Crystal record: Ru2IrNi (P2/m)

Ru2IrNi was derived from Ru2IrCo (P2/m; itself made from Ir by substitution) by replacing Co by Ni.

The geometry is from PBEsol (Quantum ESPRESSO, 45 Ry cutoff) under symmetry constraints. Values from the machine-learned potential SevenNet-l3i5 follow a separate relaxation.

Computing times, on virtual CPUs of a shared server
Method | k-points | One run
PBEsol (Quantum ESPRESSO) | 9×14×9 | 2.2 min on 8 CPUs
SevenNet-l3i5 | n/a | under 1 s on 1 CPU
One run is the wall time to compute the 4-atom cell from scratch, at fixed geometry with those k-points, plus any analysis of its bands, orbitals and charges, which differs between methods.

The density of states is a broadened average over interpolated bands, and can be 20% or more from the value at the Fermi level itself. The properties listed below are for a state with no moment on Ni. The Fermi velocity is from interpolated bands, which at times puts it 10 to 20% too low.

Monoclinic, P2/m (No. 10), with a = 4.515 Å, b = 2.653 Å, c = 4.561 Å, β = 109.1°
Ni 1e (1/2, 1/2, 0)
Ru 1f (0, 1/2, 1/2), 1g (1/2, 0, 1/2)
Ir 1a (0, 0, 0)

Property | Method and value
Formation energy (eV/atom) | PBEsol gives 0.121, SevenNet-l3i5 gives 0.133
Volume per atom (Å³) | PBEsol gives 12.90, SevenNet-l3i5 gives 13.52
Bulk modulus (GPa) | SevenNet-l3i5 gives 279
Density of states at E_F (states/eV per atom) | PBEsol gives 1.21
Mean Fermi velocity (10⁵ m/s) | PBEsol gives 3.9

It has no band gap in PBEsol, and the states at the Fermi level are mainly Ru d, Ni d and Ir d.

At 0 K, SevenNet-l3i5 finds no imaginary vibration in a supercell of 64 atoms. In PBEsol it is unstable against its elements.